Relaxed structures: Hg2Zn5Te7

One point defect at a time was put into Hg2Zn5Te7: Te vacancy (site 1 of 7); Hg vacancy (site 1 of 2); Te interstitial. The perfect cell has 42 atoms. Its lattice was held, and the atoms relaxed.

Hg2Zn5Te7 (R3m), relaxed in r2SCAN:
{"group": "R3m", "cell": {"a": 4.408, "c": 75.985}, "sites": [["Hg", "3a", 0, 0, 0.3592], ["Hg", "3a", 0, 0, 0.9281], ["Te", "3a", 0, 0, 0.1087], ["Te", "3a", 0, 0, 0.2463], ["Te", "3a", 0, 0, 0.3962], ["Te", "3a", 0, 0, 0.5339], ["Te", "3a", 0, 0, 0.6774], ["Te", "3a", 0, 0, 0.8213], ["Te", "3a", 0, 0, 0.9651], ["Zn", "3a", 0, 0, 0.0738], ["Zn", "3a", 0, 0, 0.2116], ["Zn", "3a", 0, 0, 0.4991], ["Zn", "3a", 0, 0, 0.6426], ["Zn", "3a", 0, 0, 0.7865]]}

Hg2Zn5Te7 (started in R3m), relaxed in PBEsol (doubtful: it relaxed to a cell whose proportions differ from the given one's by over 8%):
{"group": "Cm", "cell": {"a": 7.577, "b": 4.374, "c": 25.222, "beta": 95.75}, "sites": [["Hg", "2a", 0.3592, 0, 0.0776], ["Hg", "2a", 0.4282, 0.5, 0.7844], ["Te", "2a", 0.0339, 0.5, 0.602], ["Te", "2a", 0.1087, 0, 0.3261], ["Te", "2a", 0.1774, 0.5, 0.0323], ["Te", "2a", 0.2464, 0, 0.7392], ["Te", "2a", 0.3214, 0.5, 0.4641], ["Te", "2a", 0.3962, 0, 0.1885], ["Te", "2a", 0.4651, 0.5, 0.8953], ["Zn", "2a", 0.0738, 0, 0.2213], ["Zn", "2a", 0.1426, 0.5, 0.9278], ["Zn", "2a", 0.2116, 0, 0.6349], ["Zn", "2a", 0.2864, 0.5, 0.3594], ["Zn", "2a", 0.4992, 0, 0.4972]]}

A neutral Te vacancy (site 1 of 7) in Hg2Zn5Te7 (R3m), 42-atom cell, relaxed in r2SCAN:
41
Lattice="6.6127 -3.8179 0 6.6127 3.8179 0 -2.2042 1.2726 25.3285" pbc="T T T"
Te 8.778 -2.407 0.732
Te 10.883 1.237 0.732
Te 6.667 1.242 0.756
Hg 6.426 -1.34 1.952
Hg 2.169 -1.077 1.952
Hg 4.501 2.492 1.964
Te 2.188 -1.255 4.733
Te 6.59 -1.267 4.733
Te 4.392 2.555 4.743
Zn -0.015 0.008 5.618
Zn 4.394 0.009 5.618
Zn 8.796 0.012 5.589
Te 4.405 0.005 8.243
Te 8.806 0.006 8.222
Te 6.607 3.818 8.243
Zn 2.199 1.279 9.114
Zn 6.61 1.274 9.14
Zn 11.013 1.274 9.114
Te 2.211 1.271 11.734
Te 11.026 1.267 11.734
Te 6.621 1.268 11.766
Zn 2.224 -1.27 12.63
Zn 6.62 -1.291 12.63
Zn 4.407 2.546 12.631
Te 2.259 -1.261 15.251
Te 6.63 -1.326 15.251
Te 4.393 2.554 15.252
Zn 8.781 0.021 16.147
Zn 4.485 0.02 16.16
Zn 6.633 3.741 16.16
Te 4.762 0.173 18.778
Te 8.527 0.168 18.768
Te 6.64 3.425 18.778
Hg 4.44 -2.558 18.925
Hg 2.231 1.251 18.925
Hg 6.914 1.099 21.971
Te 2.185 1.288 22.381
Te 10.998 1.282 22.381
Zn 2.699 -0.963 23.57
Zn -0.021 1.961 23.57
Zn 3.759 2.92 23.635

A neutral Te vacancy (site 1 of 7) in Hg2Zn5Te7 (R3m), 42-atom cell, relaxed in PBEsol:
41
Lattice="6.5616 -3.7884 0 6.5616 3.7884 0 -2.1872 1.2628 25.0957" pbc="T T T"
Te 8.701 -2.383 0.693
Te 6.585 1.249 0.743
Te 10.788 1.232 0.693
Hg 6.384 -1.318 1.888
Hg 2.146 -1.081 1.888
Hg 4.423 2.497 1.928
Te 6.529 -1.255 4.663
Te 2.164 -1.239 4.663
Te 4.35 2.54 4.692
Zn -0.019 0.014 5.547
Zn 4.353 0.009 5.547
Zn 8.715 0.019 5.518
Te 8.734 0.009 8.147
Te 4.369 0.006 8.168
Te 6.554 3.79 8.168
Zn 2.181 1.271 9.026
Zn 10.926 1.264 9.026
Zn 6.556 1.266 9.056
Te 2.194 1.261 11.644
Te 10.941 1.257 11.644
Te 6.568 1.259 11.68
Zn 2.207 -1.259 12.527
Zn 6.568 -1.282 12.527
Zn 4.371 2.528 12.531
Te 6.577 -1.317 15.146
Te 2.242 -1.249 15.146
Te 4.359 2.535 15.15
Zn 4.444 0.016 16.043
Zn 8.716 0.019 16.018
Zn 6.583 3.72 16.043
Te 8.432 0.183 18.642
Te 4.762 0.187 18.651
Te 6.593 3.359 18.651
Hg 4.412 -2.544 18.856
Hg 2.222 1.239 18.856
Hg 7.117 0.942 21.737
Te 4.355 -2.509 22.12
Te 2.163 1.272 22.12
Zn 2.559 -1.03 23.27
Zn -0.015 2.088 23.27
Zn 3.724 2.901 23.394

A neutral Hg vacancy (site 1 of 2) in Hg2Zn5Te7 (R3m), 42-atom cell, relaxed in r2SCAN:
41
Lattice="6.6127 -3.8179 0 6.6127 3.8179 0 -2.2042 1.2726 25.3285" pbc="T T T"
Te 4.409 -2.544 0.739
Te 2.203 1.272 0.739
Te 6.611 1.274 0.739
Hg 6.614 -1.271 1.916
Hg 4.405 2.547 1.916
Hg 8.816 2.543 1.916
Te 2.205 -1.272 4.752
Te 6.612 -1.274 4.752
Te 4.408 2.545 4.752
Zn 4.41 0.001 5.614
Zn 8.816 0.001 5.614
Zn 6.613 3.817 5.614
Te 4.41 0.001 8.281
Te 8.815 0.001 8.281
Te 6.612 3.816 8.281
Zn 4.408 -2.545 9.15
Zn 2.204 1.273 9.15
Zn 6.612 1.273 9.167
Te 4.409 -2.545 11.806
Te 2.205 1.272 11.806
Te 6.613 1.272 11.826
Zn 2.212 -1.268 12.692
Zn 6.613 -1.282 12.692
Zn 4.401 2.549 12.692
Te 2.22 -1.264 15.343
Te 6.613 -1.29 15.343
Te 4.394 2.553 15.343
Zn 4.418 0.005 16.247
Zn 8.808 0.005 16.246
Zn 6.613 3.807 16.247
Te 4.709 0.172 18.864
Te 8.518 0.172 18.864
Te 6.614 3.471 18.864
Hg 4.41 -2.546 19.566
Hg 2.205 1.272 19.566
Te 6.612 1.273 22.496
Te 4.408 -2.545 22.567
Te 2.204 1.273 22.567
Zn 6.612 -1.226 23.342
Zn 4.448 2.522 23.341
Zn 8.776 2.522 23.342

A neutral Hg vacancy (site 1 of 2) in Hg2Zn5Te7 (R3m), 42-atom cell, relaxed in PBEsol (doubtful: it relaxed to a cell whose proportions differ from the given one's by over 8%):
41
Lattice="6.5616 -3.7884 0 6.5616 3.7884 0 -2.1872 1.2628 25.0957" pbc="T T T"
Te 2.187 1.267 0.714
Te 6.564 1.261 0.714
Te 10.932 1.261 0.714
Hg 2.187 -1.26 1.882
Hg 6.559 -1.264 1.882
Hg 4.376 2.525 1.882
Te 2.188 -1.261 4.694
Te 6.561 -1.264 4.694
Te 4.375 2.525 4.693
Zn 4.376 0.001 5.553
Zn 8.748 0.001 5.55
Zn 6.562 3.787 5.553
Te 4.376 0.002 8.204
Te 8.746 0.001 8.202
Te 6.561 3.786 8.204
Zn 4.374 -2.526 9.066
Zn 2.187 1.263 9.066
Zn 6.562 1.263 9.085
Te 4.374 -2.526 11.707
Te 2.187 1.263 11.707
Te 6.562 1.263 11.729
Zn 2.196 -1.258 12.587
Zn 6.562 -1.273 12.587
Zn 4.366 2.53 12.587
Te 2.205 -1.253 15.223
Te 6.562 -1.283 15.223
Te 4.357 2.536 15.222
Zn 4.388 0.007 16.119
Zn 8.736 0.007 16.119
Zn 6.562 3.773 16.119
Te 4.708 0.191 18.721
Te 8.418 0.191 18.721
Te 6.562 3.404 18.721
Hg 4.375 -2.526 19.4
Hg 2.188 1.262 19.4
Te 6.561 1.263 22.216
Te 4.374 -2.525 22.352
Te 2.187 1.263 22.352
Zn 6.561 -1.204 23.113
Zn 4.424 2.497 23.112
Zn 8.698 2.497 23.113

A neutral Te interstitial in Hg2Zn5Te7 (R3m), 42-atom cell, relaxed in r2SCAN:
43
Lattice="6.6127 -3.8179 0 6.6127 3.8179 0 -2.2042 1.2726 25.3285" pbc="T T T"
Te 4.715 -2.586 0.731
Te 8.935 -2.251 0.727
Te 6.663 1.303 0.805
Hg 2.422 -1.141 1.056
Hg 6.708 -1.171 2.209
Hg 4.543 2.579 2.211
Te 1.692 0.022 4.206
Te 9.687 1.454 4.214
Te 6.492 -1.105 4.987
Te 4.493 2.351 4.988
Zn 4.016 -0.231 5.656
Zn 8.815 -0.307 5.837
Zn 6.348 3.966 5.833
Te 4.222 -0.109 8.298
Te 8.709 -0.08 8.418
Te 6.492 3.762 8.414
Zn 6.447 1.176 9.125
Zn 2.089 1.197 9.231
Zn 10.901 1.208 9.229
Te 6.516 1.218 11.78
Te 2.125 1.219 11.853
Te 10.939 1.228 11.851
Zn 8.723 2.486 12.644
Zn 6.536 -1.307 12.651
Zn 4.337 2.495 12.654
Te 6.577 -1.283 15.283
Te 4.375 2.523 15.286
Te 8.777 2.516 15.278
Zn 4.371 -0.019 16.101
Zn 8.788 -0.021 16.108
Zn 6.585 3.805 16.077
Te 0.044 0.028 18.694
Te 4.425 0.009 18.726
Te 8.838 0.01 18.732
Hg 4.452 -2.548 19.834
Hg 6.629 1.312 19.822
Hg 2.236 1.289 19.877
Te 4.569 -2.502 22.624
Te 6.728 1.395 22.616
Te 2.299 1.329 22.665
Zn 2.391 -1.239 23.428
Zn 6.735 -1.121 23.425
Zn 4.491 2.593 23.488

A neutral Te interstitial in Hg2Zn5Te7 (R3m), 42-atom cell, relaxed in PBEsol:
43
Lattice="6.5616 -3.7884 0 6.5616 3.7884 0 -2.1872 1.2628 25.0957" pbc="T T T"
Te 4.673 -2.557 0.73
Te 8.871 -2.244 0.727
Te 6.6 1.286 0.807
Hg 2.383 -1.145 1.11
Hg 6.673 -1.178 2.156
Hg 4.502 2.581 2.157
Te 1.694 0.056 4.154
Te 9.649 1.437 4.161
Te 6.436 -1.092 4.917
Te 4.46 2.324 4.918
Zn 3.978 -0.234 5.621
Zn 8.752 -0.317 5.777
Zn 6.291 3.944 5.773
Te 4.188 -0.11 8.229
Te 8.639 -0.083 8.339
Te 6.437 3.732 8.335
Zn 6.395 1.166 9.035
Zn 2.067 1.186 9.148
Zn 10.813 1.193 9.147
Te 2.105 1.207 11.75
Te 6.462 1.206 11.668
Te 10.851 1.216 11.748
Zn 6.482 -1.297 12.535
Zn 4.301 2.472 12.538
Zn 8.649 2.462 12.528
Te 6.525 -1.272 15.147
Te 8.708 2.496 15.143
Te 4.34 2.503 15.152
Zn 6.532 3.776 15.928
Zn 4.334 -0.02 15.955
Zn 8.719 -0.021 15.963
Te 0.049 0.033 18.527
Te 4.395 0.012 18.561
Te 8.775 0.013 18.567
Hg 6.583 1.306 19.639
Hg 4.423 -2.525 19.652
Hg 2.223 1.282 19.696
Te 4.535 -2.481 22.421
Te 6.677 1.385 22.412
Te 2.285 1.321 22.462
Zn 2.368 -1.226 23.207
Zn 6.684 -1.117 23.204
Zn 4.464 2.578 23.271
